Relaxed structures from a DFT study of Ca on C's site in C (Fd-3m)

They can include metastable forms, forms that only their symmetry keeps from distorting, and reference structures, such as a clean host or a free molecule. Many lattices were held, and may come from another functional.

A supercell with the defect (63 C and 1 Ca atoms, charge -1, net moment 1 μB), relaxed in r2SCAN:
64
Lattice="0 0 7.1222 0 -7.1222 0 7.1222 0 0" pbc="T T T"
Ca 0.123 -6.677 0.445
C 4.002 -6.678 0.445
C 2.248 -4.883 0.426
C 0.452 -3.117 0.445
C 3.995 -3.117 0.445
C 5.752 -1.389 0.399
C 5.752 -4.844 0.492
C 2.248 -1.351 0.465
C 3.114 -5.786 1.337
C 1.339 -4.002 1.336
C 4.862 -3.969 1.337
C 3.135 -2.24 1.321
C 6.686 -2.222 1.325
C 4.9 -0.432 1.322
C 1.511 -0.589 1.479
C 6.427 -5.473 1.65
C 2.248 -6.698 2.241
C 3.991 -4.89 2.233
C 2.229 -3.115 2.225
C 5.787 -3.095 2.23
C 0.483 -1.346 2.236
C 4.015 -1.33 2.22
C 5.752 -6.631 2.279
C 0.438 -4.839 2.284
C 1.339 -5.787 3.121
C 3.11 -4.006 3.117
C 1.33 -2.24 3.13
C 4.899 -2.218 3.108
C 3.135 -0.431 3.13
C 6.686 -0.435 3.112
C 4.862 -5.786 3.154
C 6.693 -3.965 3.158
C 0.452 -6.678 4.007
C 3.995 -6.678 4.007
C 2.229 -4.899 4.008
C 5.787 -4.893 4.028
C 0.454 -3.117 4.007
C 4.007 -3.117 4.007
C 2.229 -1.335 4.005
C 5.787 -1.34 3.985
C 3.135 -5.802 4.883
C 6.686 -5.798 4.901
C 1.33 -3.993 4.883
C 4.899 -4.015 4.905
C 6.693 -2.268 4.855
C 3.11 -2.228 4.896
C 1.339 -0.446 4.892
C 4.862 -0.447 4.859
C 5.752 -6.724 5.734
C 0.438 -1.394 5.729
C 2.248 -6.658 5.773
C 0.483 -4.887 5.777
C 4.015 -4.903 5.793
C 2.229 -3.118 5.789
C 5.787 -3.138 5.783
C 3.991 -1.343 5.78
C 6.427 -0.76 6.363
C 1.512 -5.644 6.534
C 4.9 -5.801 6.691
C 3.135 -3.993 6.692
C 6.686 -4.011 6.688
C 4.862 -2.264 6.676
C 1.339 -2.231 6.677
C 3.114 -0.447 6.676

A supercell with the defect (215 C and 1 Ca atoms, charge -1, net moment 1 μB), relaxed in r2SCAN:
216
Lattice="0 0 10.6834 0 -10.6834 0 10.6834 0 0" pbc="T T T"
Ca 0.131 -10.251 0.434
C 4.007 -10.237 0.446
C 7.561 -10.238 0.445
C 5.786 -8.455 0.447
C 2.256 -8.433 0.427
C 4.024 -6.659 0.444
C 2.229 -4.896 0.445
C 5.784 -4.896 0.445
C 9.346 -4.897 0.445
C 0.448 -3.121 0.438
C 4.023 -3.132 0.447
C 7.543 -3.141 0.439
C 9.304 -1.398 0.395
C 5.785 -1.337 0.444
C 9.31 -8.397 0.496
C 0.449 -6.671 0.452
C 7.544 -6.653 0.45
C 2.255 -1.356 0.466
C 3.121 -9.346 1.337
C 6.671 -9.343 1.34
C 1.338 -7.555 1.341
C 4.899 -7.561 1.338
C 8.413 -7.518 1.346
C 3.122 -5.781 1.338
C 6.666 -5.774 1.337
C 10.237 -5.778 1.342
C 1.339 -4.007 1.336
C 4.904 -4.011 1.334
C 8.453 -4.007 1.334
C 3.145 -2.254 1.326
C 6.675 -2.227 1.332
C 10.247 -2.229 1.321
C 4.898 -0.445 1.336
C 8.457 -0.433 1.323
C 1.519 -0.594 1.492
C 9.994 -9.032 1.651
C 2.256 -10.256 2.25
C 5.786 -10.236 2.228
C 4.008 -8.457 2.226
C 7.545 -8.443 2.24
C 2.229 -6.671 2.228
C 5.783 -6.67 2.23
C 9.34 -6.647 2.245
C 0.447 -4.891 2.228
C 4.009 -4.894 2.228
C 7.563 -4.89 2.229
C 2.232 -3.123 2.227
C 5.788 -3.115 2.226
C 9.351 -3.111 2.22
C 0.484 -1.351 2.243
C 4.017 -1.338 2.229
C 7.573 -1.331 2.221
C 9.309 -10.187 2.286
C 0.436 -8.386 2.296
C 1.338 -9.342 3.128
C 4.899 -9.345 3.122
C 3.117 -7.565 3.118
C 6.667 -7.558 3.125
C 1.338 -5.777 3.124
C 4.895 -5.783 3.118
C 8.452 -5.772 3.125
C 3.119 -4.006 3.118
C 6.677 -4.001 3.116
C 10.24 -4.003 3.118
C 1.332 -2.249 3.14
C 4.9 -2.225 3.116
C 8.463 -2.22 3.11
C 3.147 -0.434 3.146
C 6.676 -0.441 3.118
C 10.247 -0.43 3.121
C 8.413 -9.337 3.165
C 10.246 -7.505 3.178
C 0.449 -10.231 4.012
C 4.024 -10.239 4.024
C 7.544 -10.233 4.03
C 2.229 -8.455 4.012
C 5.783 -8.453 4.013
C 9.34 -8.438 4.036
C 4.006 -6.675 4.008
C 7.564 -6.671 4.012
C 0.446 -6.642 4.041
C 2.23 -4.893 4.009
C 5.786 -4.893 4.007
C 9.346 -4.888 4.011
C 0.45 -3.128 4.018
C 4.008 -3.114 4.005
C 7.569 -3.112 4.002
C 2.233 -1.336 4.014
C 5.789 -1.336 4.005
C 9.352 -1.329 4.002
C 3.122 -9.345 4.902
C 6.666 -9.346 4.909
C 10.237 -9.341 4.905
C 1.338 -7.559 4.906
C 4.895 -7.565 4.9
C 8.452 -7.558 4.911
C 3.118 -5.785 4.898
C 6.675 -5.784 4.899
C 10.24 -5.771 4.912
C 1.336 -4.011 4.902
C 4.896 -4.005 4.896
C 8.456 -4.003 4.894
C 3.119 -2.226 4.898
C 6.677 -2.225 4.892
C 10.24 -2.227 4.894
C 1.339 -0.444 4.899
C 4.904 -0.443 4.902
C 8.453 -0.443 4.898
C 2.229 -10.238 5.787
C 5.784 -10.238 5.787
C 9.346 -10.238 5.787
C 0.447 -8.455 5.792
C 4.009 -8.455 5.789
C 7.563 -8.454 5.793
C 2.23 -6.674 5.79
C 5.786 -6.676 5.79
C 9.346 -6.672 5.795
C 0.446 -4.896 5.787
C 4.008 -4.896 5.787
C 7.566 -4.896 5.787
C 2.23 -3.118 5.784
C 5.786 -3.117 5.784
C 9.346 -3.121 5.778
C 0.447 -1.338 5.782
C 4.009 -1.337 5.785
C 7.563 -1.339 5.779
C 1.339 -9.347 6.676
C 4.904 -9.349 6.672
C 8.453 -9.349 6.676
C 3.119 -7.565 6.677
C 6.677 -7.567 6.682
C 10.24 -7.565 6.68
C 1.336 -5.781 6.672
C 4.896 -5.787 6.678
C 8.456 -5.789 6.68
C 3.117 -4.006 6.677
C 6.674 -4.009 6.674
C 10.239 -4.021 6.662
C 1.338 -2.233 6.668
C 4.894 -2.227 6.674
C 8.451 -2.235 6.662
C 10.236 -0.451 6.668
C 3.121 -0.446 6.673
C 6.665 -0.446 6.664
C 7.543 -10.244 7.542
C 0.446 -3.15 7.533
C 9.339 -1.355 7.535
C 0.448 -10.245 7.562
C 4.023 -10.236 7.551
C 2.232 -8.456 7.56
C 5.788 -8.457 7.568
C 9.351 -8.463 7.572
C 0.45 -6.665 7.555
C 4.008 -6.678 7.569
C 7.568 -6.681 7.571
C 2.23 -4.899 7.565
C 5.786 -4.899 7.566
C 9.346 -4.905 7.562
C 4.006 -3.117 7.566
C 7.563 -3.122 7.561
C 2.228 -1.337 7.563
C 5.781 -1.339 7.561
C 3.145 -9.357 8.429
C 1.332 -7.543 8.434
C 8.451 -4.021 8.448
C 10.244 -2.289 8.394
C 6.665 -2.235 8.448
C 8.409 -0.456 8.406
C 1.336 -0.449 8.448
C 6.675 -9.351 8.456
C 10.247 -9.362 8.454
C 4.9 -7.567 8.458
C 8.463 -7.573 8.463
C 3.119 -5.786 8.457
C 6.677 -5.791 8.458
C 10.24 -5.789 8.456
C 1.338 -4.015 8.45
C 4.894 -4.009 8.456
C 3.116 -2.226 8.457
C 4.898 -0.447 8.453
C 9.304 -10.288 9.285
C 2.255 -10.217 9.327
C 5.785 -10.239 9.346
C 4.017 -8.454 9.345
C 0.483 -8.44 9.332
C 2.233 -6.669 9.347
C 5.789 -6.678 9.347
C 0.447 -4.901 9.345
C 4.009 -4.898 9.346
C 7.563 -4.904 9.344
C 2.228 -3.12 9.346
C 5.781 -3.122 9.344
C 9.339 -3.148 9.328
C 0.433 -1.407 9.276
C 7.542 -1.351 9.332
C 4.007 -1.335 9.348
C 7.573 -8.462 9.352
C 9.352 -6.681 9.354
C 9.975 -0.773 9.91
C 1.519 -9.192 10.089
C 4.898 -9.347 10.238
C 6.676 -7.565 10.242
C 3.147 -7.537 10.249
C 1.339 -5.784 10.239
C 4.904 -5.781 10.24
C 8.453 -5.785 10.24
C 3.121 -4.01 10.237
C 6.665 -4.019 10.237
C 10.236 -4.015 10.232
C 8.409 -2.278 10.227
C 1.336 -2.235 10.234
C 4.898 -2.23 10.236
C 3.12 -0.444 10.239
C 6.67 -0.45 10.233
C 8.457 -9.36 10.25
C 10.247 -7.562 10.253

A supercell with the defect (63 C and 1 Ca atoms, charge -1, net moment 1 μB), relaxed in HSE06 with r2SCAN's correction to the forces for the k-mesh:
64
Lattice="0 0 7.0868 0 -7.0868 0 7.0868 0 0" pbc="T T T"
Ca 0.106 -6.639 0.446
C 3.982 -6.644 0.442
C 2.239 -4.856 0.425
C 0.45 -3.1 0.442
C 3.975 -3.1 0.442
C 5.723 -1.382 0.399
C 5.721 -4.817 0.485
C 2.239 -1.344 0.459
C 3.097 -5.754 1.331
C 1.332 -3.98 1.33
C 4.836 -3.946 1.332
C 3.118 -2.226 1.315
C 6.652 -2.209 1.32
C 4.875 -0.428 1.317
C 1.5 -0.582 1.468
C 6.388 -5.438 1.648
C 2.239 -6.661 2.229
C 3.972 -4.865 2.221
C 2.218 -3.098 2.212
C 5.759 -3.08 2.218
C 0.479 -1.34 2.225
C 3.995 -1.323 2.208
C 5.721 -6.601 2.268
C 0.441 -4.812 2.273
C 1.332 -5.756 3.106
C 4.836 -5.754 3.14
C 3.094 -3.983 3.103
C 6.658 -3.943 3.142
C 1.322 -2.226 3.115
C 4.873 -2.205 3.094
C 3.118 -0.427 3.114
C 6.652 -0.431 3.097
C 0.45 -6.644 3.985
C 3.975 -6.643 3.986
C 2.218 -4.873 3.988
C 5.759 -4.868 4.006
C 0.453 -3.1 3.985
C 3.988 -3.1 3.986
C 2.219 -1.327 3.983
C 5.759 -1.333 3.965
C 6.658 -2.254 4.832
C 4.837 -0.443 4.835
C 3.118 -5.771 4.86
C 6.652 -5.766 4.877
C 1.322 -3.971 4.859
C 4.873 -3.992 4.881
C 3.094 -2.214 4.871
C 1.332 -0.442 4.868
C 5.723 -6.687 5.703
C 2.239 -6.627 5.741
C 0.479 -4.861 5.746
C 0.441 -1.388 5.698
C 3.995 -4.878 5.763
C 2.219 -3.103 5.759
C 5.759 -3.12 5.753
C 3.973 -1.335 5.75
C 6.394 -0.756 6.33
C 1.5 -5.617 6.504
C 4.837 -2.25 6.642
C 1.332 -2.217 6.643
C 3.097 -0.443 6.643
C 4.875 -5.769 6.657
C 3.118 -3.971 6.658
C 6.652 -3.988 6.655

A supercell with the defect (63 C and 1 Ca atoms, charge -1, net moment 1 μB), relaxed in PBEsol with r2SCAN's correction to the forces for the k-mesh:
64
Lattice="0 0 7.1099 0 -7.1099 0 7.1099 0 0" pbc="T T T"
C 3.994 -6.651 0.437
C 2.224 -4.868 0.422
C 0.441 -3.107 0.438
C 3.988 -3.113 0.438
C 5.723 -1.362 0.394
Ca 0.369 -6.958 0.546
C 5.745 -4.844 0.456
C 2.272 -1.361 0.474
C 3.107 -5.765 1.33
C 1.328 -3.993 1.33
C 4.858 -3.962 1.313
C 3.142 -2.246 1.328
C 6.675 -2.209 1.316
C 4.887 -0.423 1.318
C 6.478 -5.544 1.501
C 1.657 -0.702 1.636
C 5.753 -6.61 2.231
C 3.992 -4.875 2.216
C 0.418 -4.85 2.234
C 2.224 -3.119 2.223
C 5.775 -3.091 2.21
C 4.017 -1.324 2.219
C 2.273 -6.662 2.269
C 0.488 -1.367 2.269
C 1.325 -5.764 3.11
C 4.861 -5.77 3.126
C 3.103 -3.996 3.109
C 6.669 -3.966 3.126
C 1.331 -2.25 3.148
C 4.89 -2.208 3.1
C 3.144 -0.426 3.146
C 6.672 -0.424 3.102
C 0.441 -6.652 3.995
C 3.992 -6.647 3.998
C 2.214 -4.879 3.997
C 5.771 -4.876 3.995
C 0.441 -3.113 4.002
C 3.995 -3.102 3.994
C 2.223 -1.328 4.013
C 5.77 -1.323 3.974
C 4.845 -0.423 4.847
C 3.114 -5.775 4.875
C 6.657 -5.763 4.881
C 1.313 -3.976 4.878
C 4.879 -3.994 4.885
C 3.098 -2.213 4.893
C 6.657 -2.24 4.853
C 1.323 -0.428 4.887
C 5.721 -6.657 5.717
C 0.412 -1.351 5.727
C 2.226 -6.631 5.764
C 0.455 -4.867 5.763
C 3.989 -4.878 5.773
C 2.211 -3.098 5.778
C 5.765 -3.115 5.765
C 3.978 -1.327 5.767
C 6.366 -0.677 6.348
C 1.447 -5.633 6.535
C 4.876 -5.761 6.662
C 3.111 -3.976 6.675
C 6.656 -3.99 6.66
C 1.318 -2.207 6.674
C 4.845 -2.247 6.66
C 3.103 -0.429 6.668
